Relaxed structures: Ti2Si

Films of Ti2Si with (10-10) faces were cut to different thicknesses. Each has the bulk's composition, and bare surfaces. The in-plane lattice was held at the bulk's, and all atoms relaxed.

Ti2Si (P63/mmc), relaxed in r2SCAN:
{"group": "P6_3/mmc", "cell": {"a": 4.424, "c": 5.295}, "sites": [["Si", "2d", "1/3", "2/3", 0.75], ["Ti", "2a", 0, 0, 0], ["Ti", "2c", "1/3", "2/3", 0.25]]}

Ti2Si (P63/mmc), relaxed in PBEsol:
{"group": "P6_3/mmc", "cell": {"a": 4.397, "c": 5.249}, "sites": [["Si", "2d", "1/3", "2/3", 0.75], ["Ti", "2a", 0, 0, 0], ["Ti", "2c", "1/3", "2/3", 0.25]]}

The (10-10) surface of Ti2Si (P63/mmc), 3.8 Å film, relaxed in r2SCAN:
6
Lattice="4.4242 0 0 0 5.2951 0 0 0 15.5387" pbc="T T F"
Ti 0 1.324 6.44
Si 0 3.971 6.58
Ti 2.212 0 7.769
Ti 2.212 2.648 7.769
Si 0 1.324 8.958
Ti 0 3.971 9.099

The (10-10) surface of Ti2Si (P63/mmc), 3.8 Å film, relaxed in PBEsol:
6
Lattice="4.3971 0 0 0 5.2491 0 0 0 15.5387" pbc="T T F"
Ti 0 1.312 6.448
Si 0 3.937 6.602
Ti 2.199 0 7.769
Ti 2.199 2.625 7.769
Si 0 1.312 8.937
Ti 0 3.937 9.09

The (10-10) surface of Ti2Si (P63/mmc), 7.6 Å film, relaxed in r2SCAN:
12
Lattice="4.4242 0 0 0 5.2951 0 0 0 19.3466" pbc="T T F"
Ti 0 1.324 6.47
Si 0 3.971 6.454
Ti 2.212 0.024 7.755
Ti 2.212 2.623 7.755
Si 0 1.324 8.994
Ti 0 3.971 9.02
Ti 2.212 1.324 10.327
Si 2.212 3.971 10.353
Ti 0 2.672 11.592
Ti 0 5.271 11.592
Si 2.212 1.324 12.893
Ti 2.212 3.971 12.877

The (10-10) surface of Ti2Si (P63/mmc), 7.6 Å film, relaxed in PBEsol:
12
Lattice="4.3971 0 0 0 5.2491 0 0 0 19.3466" pbc="T T F"
Ti 0 1.312 6.489
Si 0 3.937 6.481
Ti 2.199 0.023 7.764
Ti 2.199 2.602 7.764
Si 0 1.312 8.999
Ti 0 3.937 9.021
Ti 2.199 1.312 10.325
Si 2.199 3.937 10.348
Ti 0 2.647 11.582
Ti 0 5.226 11.582
Si 2.199 1.312 12.866
Ti 2.199 3.937 12.857

The (10-10) surface of Ti2Si (P63/mmc), 11.4 Å film, relaxed in r2SCAN:
18
Lattice="4.4242 0 0 0 5.2951 0 0 0 23.1546" pbc="T T F"
Ti 0 1.324 6.456
Si 0 3.971 6.459
Ti 2.212 0.024 7.753
Ti 2.212 2.623 7.753
Si 0 1.324 8.981
Ti 0 3.971 9.025
Ti 2.212 1.324 10.307
Si 2.212 3.971 10.294
Ti 0 0 11.577
Ti 0 2.648 11.577
Ti 2.212 3.971 12.848
Si 2.212 1.324 12.861
Ti 0 1.324 14.13
Si 0 3.971 14.174
Ti 2.212 2.672 15.402
Ti 2.212 5.271 15.402
Si 0 1.324 16.696
Ti 0 3.971 16.699

The (10-10) surface of Ti2Si (P63/mmc), 11.4 Å film, relaxed in PBEsol:
18
Lattice="4.3971 0 0 0 5.2491 0 0 0 23.1546" pbc="T T F"
Ti 0 1.312 6.497
Si 0 3.937 6.49
Ti 2.199 0.022 7.765
Ti 2.199 2.602 7.765
Si 0 1.312 9.001
Ti 0 3.937 9.033
Ti 2.199 1.312 10.318
Si 2.199 3.937 10.302
Ti 0 0 11.577
Ti 0 2.625 11.577
Ti 2.199 3.937 12.836
Si 2.199 1.312 12.853
Ti 0 1.312 14.122
Si 0 3.937 14.154
Ti 2.199 2.647 15.389
Ti 2.199 5.227 15.389
Si 0 1.312 16.665
Ti 0 3.937 16.658

The (10-10) surface of Ti2Si (P63/mmc), 15.2 Å film, relaxed in r2SCAN:
24
Lattice="4.4242 0 0 0 5.2951 0 0 0 26.9626" pbc="T T F"
Si 0 3.971 6.439
Ti 0 1.324 6.451
Ti 2.212 0.022 7.736
Ti 2.212 2.626 7.736
Si 0 1.324 8.969
Ti 0 3.971 9.012
Ti 2.212 1.324 10.294
Si 2.212 3.971 10.282
Ti 0 0 11.565
Ti 0 2.647 11.565
Si 2.212 1.324 12.845
Ti 2.212 3.971 12.844
Ti 0 1.324 14.118
Si 0 3.971 14.118
Ti 2.212 0 15.397
Ti 2.212 2.648 15.397
Si 0 1.324 16.68
Ti 0 3.971 16.669
Ti 2.212 1.324 17.951
Si 2.212 3.971 17.993
Ti 0 2.669 19.227
Ti 0 5.273 19.227
Si 2.212 1.324 20.524
Ti 2.212 3.971 20.512

The (10-10) surface of Ti2Si (P63/mmc), 15.2 Å film, relaxed in PBEsol:
24
Lattice="4.3971 0 0 0 5.2491 0 0 0 26.9626" pbc="T T F"
Ti 0 1.312 6.509
Si 0 3.937 6.481
Ti 2.199 0.016 7.757
Ti 2.199 2.608 7.757
Si 0 1.312 9.003
Ti 0 3.937 9.034
Ti 2.199 1.312 10.316
Si 2.199 3.937 10.303
Ti 0 0.001 11.575
Ti 0 2.623 11.575
Si 2.199 1.312 12.848
Ti 2.199 3.937 12.847
Ti 0 1.312 14.115
Si 0 3.937 14.115
Ti 2.199 2.626 15.388
Ti 2.199 5.248 15.388
Ti 0 3.937 16.646
Si 0 1.312 16.66
Ti 2.199 1.312 17.928
Si 2.199 3.937 17.96
Ti 0 2.641 19.205
Ti 0 5.233 19.205
Si 2.199 1.312 20.482
Ti 2.199 3.937 20.454
